Relaxed structures: ZrTiN2

In ZrTiN2, every Ti atom was replaced by Cr or Hf. Each began in the structure of ZrTiN2, and the atoms and the lattice relaxed within its symmetry.

ZrHfN2 (P4/mmm), held on the lattice of ZrTiN2, relaxed in PBE (VASP):
{"group": "P4/mmm", "cell": {"a": 3.152, "c": 4.436}, "sites": [["Hf", "1a", 0, 0, 0], ["N", "1b", 0, 0, 0.5], ["N", "1c", 0.5, 0.5, 0], ["Zr", "1d", 0.5, 0.5, 0.5]]}
